Relaxed structures: Sc2In3GaN6

One point defect at a time was put into Sc2In3GaN6: Ga-on-Sc antisite (site 1 of 2); Ga-on-In antisite (site 1 of 3). The perfect cell has 36 atoms. Its lattice was held, and the atoms relaxed.

Sc2In3GaN6 (P3m1), relaxed in HSE06 (VASP):
{"group": "P3m1", "cell": {"a": 3.217, "c": 15.55}, "sites": [["Ga", "1c", "2/3", "1/3", 0.829], ["In", "1a", 0, 0, 0.504], ["In", "1a", 0, 0, 0.9927], ["In", "1b", "1/3", "2/3", 0.1671], ["N", "1a", 0, 0, 0.2546], ["N", "1a", 0, 0, 0.7535], ["N", "1b", "1/3", "2/3", 0.4159], ["N", "1b", "1/3", "2/3", 0.9036], ["N", "1c", "2/3", "1/3", 0.0797], ["N", "1c", "2/3", "1/3", 0.5917], ["Sc", "1b", "1/3", "2/3", 0.6726], ["Sc", "1c", "2/3", "1/3", 0.3355]]}

A neutral Ga-on-Sc antisite (site 1 of 2) in Sc2In3GaN6 (P3m1), 36-atom cell, relaxed in HSE06 (VASP):
{"group": "P31m", "cell": {"a": 5.572, "c": 15.55}, "sites": [["Ga", "1a", 0, 0, 0.3299], ["Ga", "3c", 0, 0.6784, 0.1714], ["In", "1a", 0, 0, 0.833], ["In", "2b", "1/3", "2/3", 0.8327], ["In", "3c", 0, 0.3318, 0.4953], ["In", "3c", 0, 0.3353, 0.0076], ["N", "1a", 0, 0, 0.0949], ["N", "1a", 0, 0, 0.5844], ["N", "2b", "1/3", "2/3", 0.0979], ["N", "2b", "1/3", "2/3", 0.5833], ["N", "3c", 0, 0.3199, 0.2478], ["N", "3c", 0, 0.3334, 0.7453], ["N", "3c", 0, 0.6667, 0.9205], ["N", "3c", 0, 0.6737, 0.4073], ["Sc", "2b", "1/3", "2/3", 0.3263], ["Sc", "3c", 0, 0.6669, 0.6641]]}

A neutral Ga-on-Sc antisite (site 1 of 2) in Sc2In3GaN6 (P3m1), 36-atom cell, relaxed in PBEsol (VASP):
{"group": "P31m", "cell": {"a": 5.57, "c": 15.521}, "sites": [["Ga", "1a", 0, 0, 0.3303], ["Ga", "3c", 0, 0.6774, 0.172], ["In", "1a", 0, 0, 0.8322], ["In", "2b", "1/3", "2/3", 0.8319], ["In", "3c", 0, 0.3319, 0.4954], ["In", "3c", 0, 0.3352, 0.0076], ["N", "1a", 0, 0, 0.0956], ["N", "1a", 0, 0, 0.5849], ["N", "2b", "1/3", "2/3", 0.0989], ["N", "2b", "1/3", "2/3", 0.5838], ["N", "3c", 0, 0.3202, 0.2484], ["N", "3c", 0, 0.3333, 0.7441], ["N", "3c", 0, 0.6666, 0.9201], ["N", "3c", 0, 0.6736, 0.407], ["Sc", "2b", "1/3", "2/3", 0.3264], ["Sc", "3c", 0, 0.6669, 0.6637]]}

A neutral Ga-on-Sc antisite (site 1 of 2) in Sc2In3GaN6 (P3m1), 36-atom cell, relaxed in r2SCAN (VASP):
{"group": "P31m", "cell": {"a": 5.589, "c": 15.615}, "sites": [["Ga", "1a", 0, 0, 0.3299], ["Ga", "3c", 0, 0.6784, 0.1715], ["In", "1a", 0, 0, 0.8329], ["In", "2b", "1/3", "2/3", 0.8326], ["In", "3c", 0, 0.3319, 0.4952], ["In", "3c", 0, 0.3353, 0.0077], ["N", "1a", 0, 0, 0.0952], ["N", "1a", 0, 0, 0.5844], ["N", "2b", "1/3", "2/3", 0.0984], ["N", "2b", "1/3", "2/3", 0.5832], ["N", "3c", 0, 0.3191, 0.2478], ["N", "3c", 0, 0.3333, 0.7451], ["N", "3c", 0, 0.6666, 0.9205], ["N", "3c", 0, 0.674, 0.4071], ["Sc", "2b", "1/3", "2/3", 0.3261], ["Sc", "3c", 0, 0.667, 0.664]]}

A neutral Ga-on-In antisite (site 1 of 3) in Sc2In3GaN6 (P3m1), 36-atom cell, relaxed in HSE06 (VASP):
{"group": "P31m", "cell": {"a": 5.572, "c": 15.55}, "sites": [["Ga", "1a", 0, 0, 0.0067], ["Ga", "3c", 0, 0.3225, 0.1687], ["In", "1a", 0, 0, 0.496], ["In", "2b", "1/3", "2/3", 0.0081], ["In", "2b", "1/3", "2/3", 0.4963], ["In", "3c", 0, 0.6679, 0.8357], ["N", "1a", 0, 0, 0.2467], ["N", "1a", 0, 0, 0.7459], ["N", "2b", "1/3", "2/3", 0.2432], ["N", "2b", "1/3", "2/3", 0.7477], ["N", "3c", 0, 0.3214, 0.9241], ["N", "3c", 0, 0.3337, 0.4075], ["N", "3c", 0, 0.6666, 0.5846], ["N", "3c", 0, 0.6858, 0.0918], ["Sc", "3c", 0, 0.3327, 0.6659], ["Sc", "3c", 0, 0.6656, 0.3264]]}

A neutral Ga-on-In antisite (site 1 of 3) in Sc2In3GaN6 (P3m1), 36-atom cell, relaxed in PBEsol (VASP):
{"group": "P31m", "cell": {"a": 5.57, "c": 15.521}, "sites": [["Ga", "1a", 0, 0, 0.0067], ["Ga", "3c", 0, 0.3239, 0.1696], ["In", "1a", 0, 0, 0.4958], ["In", "2b", "1/3", "2/3", 0.0083], ["In", "2b", "1/3", "2/3", 0.4961], ["In", "3c", 0, 0.6676, 0.8349], ["N", "1a", 0, 0, 0.2476], ["N", "1a", 0, 0, 0.7448], ["N", "2b", "1/3", "2/3", 0.2441], ["N", "2b", "1/3", "2/3", 0.7465], ["N", "3c", 0, 0.3207, 0.9241], ["N", "3c", 0, 0.3336, 0.4069], ["N", "3c", 0, 0.6666, 0.585], ["N", "3c", 0, 0.6856, 0.0927], ["Sc", "3c", 0, 0.3326, 0.6654], ["Sc", "3c", 0, 0.666, 0.3265]]}

A neutral Ga-on-In antisite (site 1 of 3) in Sc2In3GaN6 (P3m1), 36-atom cell, relaxed in r2SCAN (VASP):
{"group": "P31m", "cell": {"a": 5.589, "c": 15.615}, "sites": [["Ga", "1a", 0, 0, 0.0067], ["Ga", "3c", 0, 0.3222, 0.1689], ["In", "1a", 0, 0, 0.4959], ["In", "2b", "1/3", "2/3", 0.0084], ["In", "2b", "1/3", "2/3", 0.4962], ["In", "3c", 0, 0.6678, 0.8357], ["N", "1a", 0, 0, 0.2465], ["N", "1a", 0, 0, 0.7458], ["N", "2b", "1/3", "2/3", 0.2431], ["N", "2b", "1/3", "2/3", 0.7476], ["N", "3c", 0, 0.3211, 0.9243], ["N", "3c", 0, 0.3336, 0.4073], ["N", "3c", 0, 0.6666, 0.5845], ["N", "3c", 0, 0.6864, 0.0921], ["Sc", "3c", 0, 0.3327, 0.6658], ["Sc", "3c", 0, 0.6656, 0.3262]]}
